Relaxed structures: MgCuAs

Films of MgCuAs with (10-10) faces were cut to different thicknesses. Each has the bulk's composition, and bare surfaces. Indices refer to the conventional cell of the ordered crystal (P63mc). The in-plane lattice was held at the bulk's, and all atoms relaxed.

MgCuAs (P63mc), relaxed in r2SCAN:
{"group": "P6_3mc", "cell": {"a": 4.098, "c": 6.734}, "sites": [["As", "2b", "1/3", "2/3", 0.7966], ["Cu", "2b", "1/3", "2/3", 0.1831], ["Mg", "2a", 0, 0, 0.0002]]}

MgCuAs (P63mc), relaxed in r2SCAN+rVV10:
{"group": "P6_3mc", "cell": {"a": 4.086, "c": 6.705}, "sites": [["As", "2b", "1/3", "2/3", 0.7961], ["Cu", "2b", "1/3", "2/3", 0.1833], ["Mg", "2a", 0, 0, 0.0006]]}

The (10-10) surface of MgCuAs (P63mc), 7.1 Å film, relaxed in r2SCAN:
12
Lattice="4.0979 0 0 0 6.7351 0 0 0 18.9015" pbc="T T F"
As 0 4.771 6.495
Cu 0 2.458 6.72
Mg 2.049 6.488 7.413
Mg 2.049 3.575 7.825
As 0 1.176 8.626
Cu 0 5.376 8.906
Cu 2.049 2.008 9.996
As 2.049 4.543 10.276
Mg 0 0.207 11.076
Mg 0 3.12 11.489
Cu 2.049 5.825 12.182
As 2.049 1.403 12.407

The (10-10) surface of MgCuAs (P63mc), 7.1 Å film, relaxed in PBEsol:
12
Lattice="4.0894 0 0 0 6.6831 0 0 0 18.9015" pbc="T T F"
As 0 4.739 6.494
Cu 0 2.421 6.711
Mg 2.045 6.457 7.423
Mg 2.045 3.52 7.819
As 0 1.189 8.651
Cu 0 5.331 8.901
Cu 2.045 1.99 10.001
As 2.045 4.53 10.25
Mg 0 0.179 11.083
Mg 0 3.115 11.478
Cu 2.045 5.763 12.191
As 2.045 1.398 12.407

The (10-10) surface of MgCuAs (P63mc), 7.1 Å film, relaxed in r2SCAN+rVV10:
12
Lattice="4.0857 0 0 0 6.7049 0 0 0 18.9015" pbc="T T F"
As 0 4.751 6.496
Cu 0 2.438 6.714
Mg 2.043 6.467 7.4
Mg 2.043 3.55 7.827
As 0 1.177 8.632
Cu 0 5.353 8.905
Cu 2.043 2.001 9.997
As 2.043 4.529 10.27
Mg 0 0.198 11.075
Mg 0 3.114 11.501
Cu 2.043 5.79 12.188
As 2.043 1.398 12.405

The (10-10) surface of MgCuAs (P63mc), 10.6 Å film, relaxed in r2SCAN:
18
Lattice="4.0979 0 0 0 6.7351 0 0 0 22.4424" pbc="T T F"
As 0 4.81 6.433
Cu 0 2.485 6.786
Mg 2.049 6.578 7.373
Mg 2.049 3.685 7.766
As 0 1.202 8.715
Cu 0 5.432 8.837
Cu 2.049 2.047 9.901
As 2.049 4.651 10.205
Mg 0 3.19 11.224
Mg 0 6.558 11.218
As 2.049 1.283 12.237
Cu 2.049 5.414 12.542
Cu 0 2.065 13.605
As 0 4.57 13.728
Mg 2.049 0.317 14.677
Mg 2.049 3.21 15.069
Cu 0 5.853 15.657
As 0 1.443 16.01

The (10-10) surface of MgCuAs (P63mc), 10.6 Å film, relaxed in PBEsol:
18
Lattice="4.0894 0 0 0 6.6831 0 0 0 22.4424" pbc="T T F"
As 0 4.773 6.443
Cu 0 2.43 6.78
Mg 2.045 6.563 7.309
Mg 2.045 3.631 7.763
As 0 1.201 8.757
Cu 0 5.396 8.838
Cu 2.045 2.021 9.909
As 2.045 4.638 10.197
Mg 0 3.164 11.209
Mg 0 6.506 11.234
As 2.045 1.296 12.246
Cu 2.045 5.363 12.533
Cu 0 2.054 13.605
As 0 4.542 13.685
Mg 2.045 0.289 14.679
Mg 2.045 3.221 15.133
Cu 0 5.771 15.663
As 0 1.432 15.999

The (10-10) surface of MgCuAs (P63mc), 10.6 Å film, relaxed in r2SCAN+rVV10:
18
Lattice="4.0857 0 0 0 6.7049 0 0 0 22.4424" pbc="T T F"
As 0 4.789 6.442
Cu 0 2.446 6.787
Mg 2.043 6.578 7.305
Mg 2.043 3.658 7.757
As 0 1.199 8.746
Cu 0 5.421 8.835
Cu 2.043 2.034 9.91
As 2.043 4.631 10.198
Mg 0 3.172 11.224
Mg 0 6.525 11.219
As 2.043 1.278 12.244
Cu 2.043 5.386 12.532
Cu 0 2.068 13.607
As 0 4.551 13.697
Mg 2.043 0.306 14.686
Mg 2.043 3.225 15.137
Cu 0 5.799 15.655
As 0 1.436 16

The (10-10) surface of MgCuAs (P63mc), 14.2 Å film, relaxed in r2SCAN:
24
Lattice="4.0979 0 0 0 6.7351 0 0 0 25.9834" pbc="T T F"
As 0 4.828 6.407
Cu 0 2.495 6.775
Mg 2.049 6.607 7.313
Mg 2.049 3.692 7.732
As 0 1.235 8.731
Cu 0 5.465 8.802
Cu 2.049 2.057 9.946
As 2.049 4.685 10.151
Mg 0 3.273 11.186
Mg 0 6.614 11.174
As 2.049 1.284 12.327
Cu 2.049 5.448 12.465
Cu 0 2.081 13.518
As 0 4.652 13.657
Mg 2.049 3.247 14.809
Mg 2.049 6.641 14.797
As 0 1.318 15.832
Cu 0 5.424 16.037
Cu 2.049 2.098 17.182
As 2.049 4.603 17.252
Mg 0 0.324 18.251
Mg 0 3.24 18.67
Cu 2.049 5.862 19.208
As 2.049 1.461 19.577

The (10-10) surface of MgCuAs (P63mc), 14.2 Å film, relaxed in PBEsol:
24
Lattice="4.0894 0 0 0 6.6831 0 0 0 25.9834" pbc="T T F"
As 0 4.795 6.418
Cu 0 2.439 6.746
Mg 2.045 6.604 7.23
Mg 2.045 3.624 7.738
As 0 1.245 8.76
Cu 0 5.422 8.794
Cu 2.045 2.016 9.955
As 2.045 4.678 10.147
Mg 0 3.24 11.172
Mg 0 6.561 11.172
As 2.045 1.292 12.338
Cu 2.045 5.399 12.462
Cu 0 2.058 13.522
As 0 4.634 13.645
Mg 2.045 3.219 14.812
Mg 2.045 6.581 14.812
As 0 1.336 15.836
Cu 0 5.358 16.028
Cu 2.045 2.08 17.189
As 2.045 4.587 17.223
Mg 0 0.283 18.245
Mg 0 3.263 18.753
Cu 2.045 5.781 19.237
As 2.045 1.454 19.565

The (10-10) surface of MgCuAs (P63mc), 14.2 Å film, relaxed in r2SCAN+rVV10:
24
Lattice="4.0857 0 0 0 6.7049 0 0 0 25.9834" pbc="T T F"
As 0 4.808 6.422
Cu 0 2.473 6.779
Mg 2.043 6.583 7.307
Mg 2.043 3.667 7.746
As 0 1.233 8.744
Cu 0 5.441 8.815
Cu 2.043 2.047 9.956
As 2.043 4.669 10.157
Mg 0 3.259 11.19
Mg 0 6.585 11.181
As 2.043 1.283 12.329
Cu 2.043 5.423 12.468
Cu 0 2.071 13.516
As 0 4.635 13.654
Mg 2.043 3.232 14.803
Mg 2.043 6.611 14.793
As 0 1.317 15.826
Cu 0 5.399 16.028
Cu 2.043 2.089 17.168
As 2.043 4.585 17.239
Mg 0 0.315 18.237
Mg 0 3.23 18.676
Cu 2.043 5.826 19.204
As 2.043 1.455 19.562

The (10-10) surface of MgCuAs (P63mc), 17.7 Å film, relaxed in r2SCAN:
30
Lattice="4.0979 0 0 0 6.7351 0 0 0 29.5243" pbc="T T F"
As 0 4.841 6.395
Cu 0 2.509 6.774
Mg 2.049 6.617 7.317
Mg 2.049 3.706 7.72
As 0 1.249 8.731
Cu 0 5.472 8.793
Cu 2.049 2.078 9.946
As 2.049 4.697 10.136
Mg 0 3.285 11.188
Mg 0 6.626 11.161
As 2.049 1.305 12.337
Cu 2.049 5.464 12.445
Cu 0 2.079 13.557
As 0 4.676 13.615
Mg 2.049 3.318 14.76
Mg 2.049 6.686 14.764
As 0 1.308 15.909
Cu 0 5.446 15.968
Cu 2.049 2.097 17.079
As 2.049 4.673 17.187
Mg 0 6.652 18.336
Mg 0 3.259 18.363
As 2.049 1.329 19.388
Cu 2.049 5.446 19.578
Cu 0 2.105 20.732
As 0 4.616 20.793
Mg 2.049 0.339 21.804
Mg 2.049 3.25 22.207
Cu 0 5.876 22.75
As 0 1.473 23.129

The (10-10) surface of MgCuAs (P63mc), 17.7 Å film, relaxed in PBEsol:
30
Lattice="4.0894 0 0 0 6.6831 0 0 0 29.5243" pbc="T T F"
As 0 4.809 6.41
Cu 0 2.448 6.756
Mg 2.045 6.624 7.223
Mg 2.045 3.642 7.719
As 0 1.259 8.777
Cu 0 5.439 8.788
Cu 2.045 2.052 9.957
As 2.045 4.688 10.124
Mg 0 3.248 11.186
Mg 0 6.574 11.172
As 2.045 1.313 12.353
Cu 2.045 5.398 12.434
Cu 0 2.051 13.567
As 0 4.653 13.605
Mg 2.045 3.277 14.766
Mg 2.045 6.618 14.758
As 0 1.311 15.919
Cu 0 5.393 15.957
Cu 2.045 2.057 17.09
As 2.045 4.654 17.171
Mg 0 6.59 18.338
Mg 0 3.233 18.352
As 2.045 1.346 19.401
Cu 2.045 5.393 19.567
Cu 0 2.098 20.736
As 0 4.6 20.748
Mg 2.045 0.3 21.806
Mg 2.045 3.282 22.301
Cu 0 5.79 22.769
As 0 1.467 23.114

The (10-10) surface of MgCuAs (P63mc), 17.7 Å film, relaxed in r2SCAN+rVV10:
30
Lattice="4.0857 0 0 0 6.7049 0 0 0 29.5243" pbc="T T F"
As 0 4.82 6.416
Cu 0 2.487 6.783
Mg 2.043 6.593 7.319
Mg 2.043 3.68 7.741
As 0 1.246 8.749
Cu 0 5.447 8.812
Cu 2.043 2.068 9.962
As 2.043 4.681 10.148
Mg 0 3.271 11.198
Mg 0 6.597 11.173
As 2.043 1.303 12.345
Cu 2.043 5.439 12.453
Cu 0 2.069 13.559
As 0 4.659 13.619
Mg 2.043 3.301 14.759
Mg 2.043 6.653 14.766
As 0 1.306 15.906
Cu 0 5.421 15.965
Cu 2.043 2.086 17.071
As 2.043 4.656 17.179
Mg 0 6.623 18.326
Mg 0 3.244 18.351
As 2.043 1.329 19.376
Cu 2.043 5.42 19.562
Cu 0 2.095 20.712
As 0 4.599 20.775
Mg 2.043 0.328 21.783
Mg 2.043 3.24 22.205
Cu 0 5.84 22.741
As 0 1.468 23.108
